Relaxed structures: LuTaO4

The amount of H in LuTaO4 was varied, by putting it in place of one O atom (3-fold site) in cells of 24 and 12 atoms. In each cell the atoms and the lattice relaxed.

H substituting for O (3-fold site) in LuTaO4 (C2/c), 6.25% H, spin-polarized, relaxed in r2SCAN (VASP):
24
Lattice="0.11 -5.3927 3.8239 0.1892 5.4154 3.8535 -6.8542 -0.0505 -0.0082" pbc="T T T"
O -2.471 -0.371 0.845
O -5.937 -0.357 1.039
Ta -4.245 1.033 0.959
H -4.515 -2.295 2.443
O -1.049 3.094 2.553
O -4.062 0.284 2.763
Lu -2.444 -1.438 2.888
Ta -5.921 -1.131 2.865
Lu -5.862 3.959 2.869
O -0.81 0.343 2.996
O -3.824 3.107 3.243
O -0.434 -2.309 3.292
O -2.772 -3.124 4.391
O -6.125 2.292 4.503
O -5.788 -0.327 4.721
Lu -4.09 1.352 4.731
Lu -0.704 -3.968 4.781
Ta -0.647 1.1 4.804
O -2.437 -0.359 4.9
O -5.493 -3.122 5.118
O -2.085 2.265 5.203
O -0.562 0.345 6.62
Ta -2.318 -1.086 6.711
O -4.067 0.38 6.793

H substituting for O (3-fold site) in LuTaO4 (C2/c), 6.25% H, spin-polarized, relaxed in PBEsol (VASP):
24
Lattice="0.1145 -5.3705 3.8345 0.1916 5.3858 3.8541 -6.7904 -0.0493 -0.0168" pbc="T T T"
O -2.458 -0.364 0.857
O -5.895 -0.341 1.018
Ta -4.205 1.007 0.957
H -4.479 -2.279 2.437
O -1.043 3.069 2.54
O -4.038 0.249 2.777
Lu -2.419 -1.447 2.887
Ta -5.875 -1.075 2.869
Lu -5.806 3.926 2.868
O -0.801 0.323 2.977
O -0.384 -2.314 3.287
O -3.778 3.081 3.252
O -2.743 -3.104 4.382
O -6.062 2.281 4.477
O -5.718 -0.322 4.739
Lu -4.041 1.357 4.731
Lu -0.693 -3.947 4.79
Ta -0.635 1.069 4.805
O -2.39 -0.353 4.885
O -5.435 -3.114 5.158
O -2.054 2.257 5.229
O -0.567 0.328 6.639
Ta -2.289 -1.06 6.714
O -4.002 0.366 6.786

H substituting for O (3-fold site) in LuTaO4 (C2/c), 12.5% H, spin-polarized, relaxed in r2SCAN (VASP):
12
Lattice="3.2138 0.042 -3.9048 -3.5156 -0.0675 -3.919 3.4498 5.4397 0.0235" pbc="T T T"
O 0.904 2.255 -6.36
O 2.37 0.308 -4.969
Lu 0.725 3.961 -4.866
Ta 4.041 4.412 -4.87
O -1.072 0.385 -4.811
O 2.776 3.096 -4.458
O 0.389 2.307 -3.318
Lu 2.431 1.397 -2.993
Ta -0.928 1.005 -2.922
O 0.852 5.062 -2.864
O 4.208 5.132 -2.945
H 2.19 3.164 -1.425

H substituting for O (3-fold site) in LuTaO4 (C2/c), 12.5% H, spin-polarized, relaxed in PBEsol (VASP):
12
Lattice="3.1654 0.0642 -3.9109 -3.4974 -0.0689 -3.9532 3.4354 5.4098 0.023" pbc="T T T"
O 0.869 2.252 -6.351
O 2.299 0.29 -4.971
O -1.113 0.397 -4.87
Lu 0.705 3.927 -4.897
Ta 3.959 4.498 -4.871
O 2.782 3.093 -4.503
O 0.387 2.292 -3.388
Lu 2.416 1.423 -3.012
Ta -0.911 0.979 -2.949
O 0.854 5.015 -2.894
O 4.223 5.104 -2.939
H 2.151 3.162 -1.402
